Computed properties of Mn2W (C2/m)

This crystal was built from Ti2W (C2/m) by replacing Ti by Mn.

The geometry is from PBEsol (our DFT code, 420 eV cutoff) under symmetry constraints. Single-point runs followed with r2SCAN+SOC (VASP). Values from the hybrid HSE06 (our DFT code) and the machine-learned potential SevenNet-l3i5 follow a separate relaxation.

Computing times, on virtual CPUs of a shared AMD EPYC server
Method | k-points | One run
PBEsol (our DFT code) | 12×12×6 | 2.4 min on 1 CPU
r2SCAN+SOC (VASP) | 12×12×6 | not given
r2SCAN (our DFT code) | 12×12×6 | 2.3 min on 2 CPUs
HSE06 (our DFT code) | 10×10×5 | 58 s on 12 CPUs
SevenNet-l3i5 | n/a | under 1 s on 1 CPU
One run is the wall time to compute the 6-atom cell from scratch, at fixed geometry with those k-points, plus any analysis of its bands, orbitals and charges, which differs between methods.

The formation energy's elemental references include antiferromagnetic fcc Mn. HSE06 tends to make a metal's bands too wide and its moments too large, so a GGA is often nearer to measurement. The density of states is a broadened average over interpolated bands, and can be 20% or more from the value at the Fermi level itself. Bulk Mn2W was computed with parallel spins. At its relaxed geometry under PBEsol, the lower of two antiparallel starts ends within 15 meV per magnetic atom, so the true order is left open.

Property | PBEsol | HSE06 | r2SCAN+SOC | SevenNet-l3i5
Formation energy (eV/atom) | 0.122 | n/a | n/a | 0.018
Spin moment per atom (μB) | 0.76 | 2.33 | 0.89 | n/a
Volume per atom (Å³) | 12.50 | n/a | n/a | 12.57
Bulk modulus (GPa) | 255 | n/a | n/a | 268
Density of states at E_F (states/eV per atom) | 1.11 | 0.35 | 0.75 | n/a
Shear modulus (GPa) | 87 | n/a | n/a | 74

It has no band gap in PBEsol, and the states at the Fermi level are mainly Mn d. It has none in HSE06 either.

At 0 K, PBEsol finds no imaginary vibration at the zone centre. In PBEsol it is unstable against its elements.

data_Mn2W
_symmetry_space_group_name_H-M 'C2/m'
_symmetry_Int_Tables_number 12
_cell_length_a 9.438
_cell_length_b 2.968
_cell_length_c 5.643
_cell_angle_alpha 90
_cell_angle_beta 108.29
_cell_angle_gamma 90
loop_
_atom_site_label
_atom_site_fract_x
_atom_site_fract_y
_atom_site_fract_z
Mn1 0.0061 0 0.745
Mn2 0.342 0 0.4264
W1 0.6639 0 0.0992